Crystal record: KNiAs3O9 (P-6c2)

The starting structure is that of KMgP3O9 (P-6c2), with Mg replaced by Ni, and P replaced by As.

Method
VASP relaxed the atoms and the lattice in PBE+U, with PBE PAW potentials (O, K_sv, Ni_pv, As), a 520 eV cutoff, Gaussian smearing of 0.05 eV, U = 6.2 eV on Ni d and 4×4×2 k-points along the computed cell's own vectors. r2SCAN was run once at that geometry, with no U, from the same starting spins. The spins are collinear and spin–orbit coupling is left out, so no moment has an orbital part. An atom's moment is the part within a sphere round it, so the atoms' moments needn't add up to the cell's. In a test, such moments on V to Ni lay typically 0.2 to 0.4 μB from measured ordered moments. In a test, a search of spin orders like the one below ended with antiparallel spins for three in four known antiferromagnets, and with parallel ones for seven in eight ferromagnets.

Computing times, on virtual CPUs of a shared Intel Xeon server
Method | k-points | Work | Runs | Total CPU time
PBE+U (VASP) | 4×4×2 | 1 cell of 28 atoms, relaxed | 4 | 99 min
r2SCAN (VASP) | 4×4×2 | 1 cell of 28 atoms, fixed geometry | 1 | 56 min
A total includes any relaxation, mostly from another method's geometry, and further runs for band edges, spin states, other properties or references, whose cells and meshes can differ.

The PBE+U formation energy is against the pure elements, each relaxed by the same method but with no U on Ni. It includes the fitted corrections of Wang et al. (2021) that the Materials Project uses: −0.687 eV for each O and −2.541 eV for each Ni. In a test on known compounds, such values lay typically 0.05 eV per atom from measured enthalpies, and over 0.18 in one case of ten. It doesn't show whether the crystal is stable against other compounds.

Structure
The crystal is hexagonal (P-6c2). Its 28-atom cell in fractional coordinates:
a, b, c = 7.018, 7.018, 10.296 Å; α, β, γ = 90°, 90°, 120°
O 0.411 0.3214 0.6099
O 0.6786 0.589 0.3901
O 0.6786 0.0897 0.6099
O 0.9103 0.589 0.6099
O 0.6786 0.0897 0.8901
O 0.9103 0.589 0.8901
O 0.411 0.3214 0.8901
O 0.9103 0.3214 0.1099
O 0.411 0.0897 0.1099
O 0.411 0.0897 0.3901
O 0.5938 0.8675 0.25
O 0.2737 0.4062 0.25
O 0.1325 0.7263 0.25
O 0.1325 0.4062 0.75
O 0.2737 0.8675 0.75
O 0.5938 0.7263 0.75
O 0.6786 0.589 0.1099
O 0.9103 0.3214 0.3901
K 0 0 0.5
K 0 0 0
Ni 0.6667 0.3333 0.5
Ni 0.6667 0.3333 0
As 0.4027 0.4377 0.75
As 0.4027 0.965 0.25
As 0.035 0.4377 0.25
As 0.5623 0.5973 0.25
As 0.5623 0.965 0.75
As 0.035 0.5973 0.75

Spin moments in μB, in the same order of atoms:
PBE+U: 0.01 0.01 0.01 0.01 −0.01 −0.01 −0.01 −0.01 −0.01 0.01 0.00 0.00 0.00 0.00 0.00 0.00 −0.01 0.01 0.00 0.00 1.82 −1.82 0.00 0.00 0.00 0.00 0.00 0.00
r2SCAN: 0.02 0.02 0.02 0.02 −0.02 −0.02 −0.02 −0.02 −0.02 0.02 0.00 0.00 0.00 0.00 0.00 0.00 −0.02 0.02 0.00 0.00 1.72 −1.72 0.00 0.00 0.00 0.00 0.00 0.00

Results
Property | Method and value
Net spin moment of the 28-atom cell | PBE+U gives 0.00 μB, r2SCAN gives 0.00 μB
Formation energy | PBE+U gives −1.702 eV/atom
Volume | PBE+U gives 15.69 Å³ per atom

In PBE+U the state given has antiparallel spins that cancel, and a gap at the computed k-points. Its spins started with sizes of 3 μB on Ni. The crystal was first relaxed from a start with parallel spins, and one other pattern of signs was then tried at that geometry. That lay 4 meV per atom of Ni below the first state, so it was relaxed in its turn and is the one given. The first had parallel spins, with a net moment of 4.00 μB for this cell. So small a difference leaves the true order open. The relaxation kept the symmetry of the atoms and their starting spins. Any distortions of under 0.02 Å were then averaged out.